Relaxed structures: YScAl2N4

One point defect at a time was put into YScAl2N4: Al-on-Sc antisite; Y vacancy. The perfect cell has 32 atoms. Its lattice was held, and the atoms relaxed.

A neutral Al-on-Sc antisite in YScAl2N4 (P2/m), 32-atom cell, relaxed in PBEsol (Quantum ESPRESSO):
{"group": "C2/m", "cell": {"a": 10.8, "b": 6.235, "c": 10.182, "beta": 100.27}, "sites": [["Al", "2a", 0, 0, 0], ["Al", "4i", 0.1219, 0, 0.7533], ["Al", "4i", 0.1254, 0.5, 0.7467], ["Al", "8j", 0.1237, 0.247, 0.2477], ["N", "4i", 0.0627, 0.5, 0.3586], ["N", "4i", 0.0658, 0, 0.3631], ["N", "4i", 0.1782, 0, 0.1357], ["N", "4i", 0.1848, 0.5, 0.1378], ["N", "8j", 0.054, 0.2403, 0.8662], ["N", "8j", 0.1937, 0.2526, 0.6381], ["Sc", "2b", 0, 0.5, 0], ["Sc", "4i", 0.2499, 0, 0.5036], ["Y", "4e", 0.25, 0.25, 0], ["Y", "4h", 0, 0.2498, 0.5]]}

A neutral Y vacancy in YScAl2N4 (P2/m), 32-atom cell, spin-polarized, relaxed in PBEsol (Quantum ESPRESSO):
{"group": "C2/m", "cell": {"a": 10.8, "b": 6.235, "c": 10.182, "beta": 100.27}, "sites": [["Al", "4i", 0.1223, 0.5, 0.7587], ["Al", "4i", 0.1247, 0, 0.7465], ["Al", "8j", 0.1189, 0.2652, 0.2404], ["N", "4i", 0.0547, 0, 0.3654], ["N", "4i", 0.0571, 0.5, 0.3633], ["N", "4i", 0.1939, 0, 0.1349], ["N", "4i", 0.194, 0.5, 0.14], ["N", "8j", 0.0646, 0.2475, 0.8551], ["N", "8j", 0.1842, 0.2473, 0.6388], ["Sc", "4e", 0.25, 0.25, 0], ["Sc", "4h", 0, 0.2493, 0.5], ["Y", "2a", 0, 0, 0], ["Y", "4i", 0.2491, 0, 0.4935]]}
